Relaxed structures: Zr2Ti3N5

A uniaxial stress strained Zr2Ti3N5 along [001]. Positive strain is tensile. Indices refer to the conventional cell of the ordered crystal (C2/m). On the cubic axes of the simpler crystal in which Ti and Zr aren't told apart, [001] is of the type <111>. The atoms and the rest of the lattice relaxed, so that the only stress is the imposed one.

Zr2Ti3N5 (C2/m), +1% uniaxial strain along [001], relaxed in r2SCAN (VASP):
{"group": "C2/m", "cell": {"a": 10.315, "b": 3.094, "c": 7.696, "beta": 119.78}, "sites": [["N", "2c", 0, 0, 0.5], ["N", "4i", 0.0912, 0.5, 0.8967], ["N", "4i", 0.1953, 0, 0.3059], ["Ti", "2a", 0, 0, 0], ["Ti", "4i", 0.1027, 0.5, 0.3962], ["Zr", "4i", 0.1997, 0, 0.7945]]}

Zr2Ti3N5 (C2/m), +1% uniaxial strain along [001], relaxed in PBEsol (VASP):
{"group": "C2/m", "cell": {"a": 10.234, "b": 3.068, "c": 7.636, "beta": 119.76}, "sites": [["N", "2c", 0, 0, 0.5], ["N", "4i", 0.0904, 0.5, 0.8963], ["N", "4i", 0.1947, 0, 0.3061], ["Ti", "2a", 0, 0, 0], ["Ti", "4i", 0.102, 0.5, 0.3973], ["Zr", "4i", 0.2001, 0, 0.7954]]}

Zr2Ti3N5 (C2/m), +2% uniaxial strain along [001], relaxed in r2SCAN (VASP):
{"group": "C2/m", "cell": {"a": 10.317, "b": 3.087, "c": 7.772, "beta": 120.1}, "sites": [["N", "2c", 0, 0, 0.5], ["N", "4i", 0.0913, 0.5, 0.8969], ["N", "4i", 0.1956, 0, 0.3062], ["Ti", "2a", 0, 0, 0], ["Ti", "4i", 0.1035, 0.5, 0.3963], ["Zr", "4i", 0.1996, 0, 0.7944]]}

Zr2Ti3N5 (C2/m), +2% uniaxial strain along [001], relaxed in PBEsol (VASP):
{"group": "C2/m", "cell": {"a": 10.236, "b": 3.061, "c": 7.712, "beta": 120.07}, "sites": [["N", "2c", 0, 0, 0.5], ["N", "4i", 0.0905, 0.5, 0.8965], ["N", "4i", 0.1949, 0, 0.3064], ["Ti", "2a", 0, 0, 0], ["Ti", "4i", 0.1027, 0.5, 0.3974], ["Zr", "4i", 0.2001, 0, 0.7954]]}

Zr2Ti3N5 (C2/m), +3% uniaxial strain along [001], relaxed in r2SCAN (VASP):
{"group": "C2/m", "cell": {"a": 10.321, "b": 3.081, "c": 7.849, "beta": 120.41}, "sites": [["N", "2c", 0, 0, 0.5], ["N", "4i", 0.0914, 0.5, 0.8972], ["N", "4i", 0.1958, 0, 0.3064], ["Ti", "2a", 0, 0, 0], ["Ti", "4i", 0.1043, 0.5, 0.3966], ["Zr", "4i", 0.1995, 0, 0.7943]]}

Zr2Ti3N5 (C2/m), +3% uniaxial strain along [001], relaxed in PBEsol (VASP):
{"group": "C2/m", "cell": {"a": 10.238, "b": 3.054, "c": 7.787, "beta": 120.37}, "sites": [["N", "2c", 0, 0, 0.5], ["N", "4i", 0.0906, 0.5, 0.8967], ["N", "4i", 0.1952, 0, 0.3066], ["Ti", "2a", 0, 0, 0], ["Ti", "4i", 0.1033, 0.5, 0.3975], ["Zr", "4i", 0.2001, 0, 0.7954]]}

Zr2Ti3N5 (C2/m), +3% uniaxial strain along [001], other dimensions held, relaxed in r2SCAN (VASP):
{"group": "C2/m", "cell": {"a": 10.388, "b": 3.1, "c": 7.849, "beta": 120.19}, "sites": [["N", "2c", 0, 0, 0.5], ["N", "4i", 0.0917, 0.5, 0.8973], ["N", "4i", 0.196, 0, 0.3061], ["Ti", "2a", 0, 0, 0], ["Ti", "4i", 0.1043, 0.5, 0.3958], ["Zr", "4i", 0.1991, 0, 0.7937]]}

Zr2Ti3N5 (C2/m), +3% uniaxial strain along [001], other dimensions held, relaxed in PBEsol (VASP):
{"group": "C2/m", "cell": {"a": 10.309, "b": 3.076, "c": 7.787, "beta": 120.18}, "sites": [["N", "2c", 0, 0, 0.5], ["N", "4i", 0.0909, 0.5, 0.8968], ["N", "4i", 0.1953, 0, 0.3063], ["Ti", "2a", 0, 0, 0], ["Ti", "4i", 0.1034, 0.5, 0.3967], ["Zr", "4i", 0.1997, 0, 0.7947]]}
